Relaxed structures: TiTaGe2Si2

Shear strain was applied to TiTaGe2Si2 between [010] and [001]. The strain is the decrease of the right angle between them, in hundredths of a radian. Indices refer to the conventional cell of the ordered crystal (F222). Only the atoms relaxed in the strained cells.

TiTaGe2Si2 (F222), relaxed in TPSS (VASP):
{"group": "F222", "cell": {"a": 4.881, "b": 8.399, "c": 8.668}, "sites": [["Ge", "8i", 0.25, 0.0868, 0.25], ["Si", "8f", 0, 0.156, 0], ["Ta", "4d", 0.25, 0.25, 0.75], ["Ti", "4b", 0, 0, 0.5]]}

TiTaGe2Si2 (F222), +1.5% shear strain between [010] and [001], relaxed in r2SCAN (VASP):
{"group": "C2", "cell": {"a": 8.51, "b": 4.904, "c": 6.029, "beta": 134.02}, "sites": [["Ge", "4c", 0.1622, 0.249, 0.5006], ["Si", "4c", 0.1537, 0.001, 0.0001], ["Ta", "2b", 0, 0.7487, 0.5], ["Ti", "2a", 0, 0.5012, 0]]}

TiTaGe2Si2 (F222), +1.5% shear strain between [010] and [001], relaxed in PBEsol (VASP):
{"group": "C2", "cell": {"a": 8.427, "b": 4.884, "c": 5.997, "beta": 133.77}, "sites": [["Ge", "4c", 0.1635, 0.2489, 0.5007], ["Si", "4c", 0.1562, 0.0012, 0.0001], ["Ta", "2b", 0, 0.7487, 0.5], ["Ti", "2a", 0, 0.5011, 0]]}

TiTaGe2Si2 (F222), +1.5% shear strain between [010] and [001], relaxed in PBE (SIESTA):
{"group": "C2", "cell": {"a": 8.551, "b": 4.955, "c": 6.073, "beta": 133.88}, "sites": [["Ge", "4c", 0.1635, 0.2489, 0.5005], ["Si", "4c", 0.156, 0.0011, 0], ["Ta", "2b", 0, 0.7486, 0.5], ["Ti", "2a", 0, 0.5013, 0]]}

TiTaGe2Si2 (F222), +3% shear strain between [010] and [001], relaxed in r2SCAN (VASP):
{"group": "C2", "cell": {"a": 8.511, "b": 4.904, "c": 5.984, "beta": 133.59}, "sites": [["Ge", "4c", 0.1625, 0.2481, 0.5012], ["Si", "4c", 0.1538, 0.002, 0.0002], ["Ta", "2b", 0, 0.7474, 0.5], ["Ti", "2a", 0, 0.5023, 0]]}

TiTaGe2Si2 (F222), +3% shear strain between [010] and [001], relaxed in PBEsol (VASP):
{"group": "C2", "cell": {"a": 8.428, "b": 4.884, "c": 5.951, "beta": 133.33}, "sites": [["Ge", "4c", 0.1638, 0.2479, 0.5013], ["Si", "4c", 0.1563, 0.0024, 0.0002], ["Ta", "2b", 0, 0.7474, 0.5], ["Ti", "2a", 0, 0.5022, 0]]}

TiTaGe2Si2 (F222), +3% shear strain between [010] and [001], relaxed in PBE (SIESTA):
{"group": "C2", "cell": {"a": 8.551, "b": 4.955, "c": 6.027, "beta": 133.44}, "sites": [["Ge", "4c", 0.1638, 0.2479, 0.5012], ["Si", "4c", 0.156, 0.0023, 0], ["Ta", "2b", 0, 0.7472, 0.5], ["Ti", "2a", 0, 0.5023, 0]]}

TiTaGe2Si2 (F222), +4.5% shear strain between [010] and [001], relaxed in r2SCAN (VASP):
{"group": "C2", "cell": {"a": 8.512, "b": 4.904, "c": 5.938, "beta": 133.15}, "sites": [["Ge", "4c", 0.1628, 0.2471, 0.5017], ["Si", "4c", 0.154, 0.003, 0.0003], ["Ta", "2b", 0, 0.7462, 0.5], ["Ti", "2a", 0, 0.5035, 0]]}

TiTaGe2Si2 (F222), +4.5% shear strain between [010] and [001], relaxed in PBEsol (VASP):
{"group": "C2", "cell": {"a": 8.429, "b": 4.884, "c": 5.906, "beta": 132.89}, "sites": [["Ge", "4c", 0.1642, 0.2468, 0.5018], ["Si", "4c", 0.1565, 0.0035, 0.0003], ["Ta", "2b", 0, 0.7461, 0.5], ["Ti", "2a", 0, 0.5033, 0]]}

TiTaGe2Si2 (F222), +4.5% shear strain between [010] and [001], relaxed in TPSS (VASP):
{"group": "C2", "cell": {"a": 8.4, "b": 4.881, "c": 5.899, "beta": 132.76}, "sites": [["Ge", "4c", 0.1642, 0.2465, 0.5018], ["Si", "4c", 0.1564, 0.0038, 0.0005], ["Ta", "2b", 0, 0.7461, 0.5], ["Ti", "2a", 0, 0.5033, 0]]}

TiTaGe2Si2 (F222), +4.5% shear strain between [010] and [001], relaxed in PBE (SIESTA):
{"group": "C2", "cell": {"a": 8.553, "b": 4.955, "c": 5.981, "beta": 133.0}, "sites": [["Ge", "4c", 0.1642, 0.2469, 0.5018], ["Si", "4c", 0.1562, 0.0034, 0], ["Ta", "2b", 0, 0.7458, 0.5], ["Ti", "2a", 0, 0.5035, 0]]}
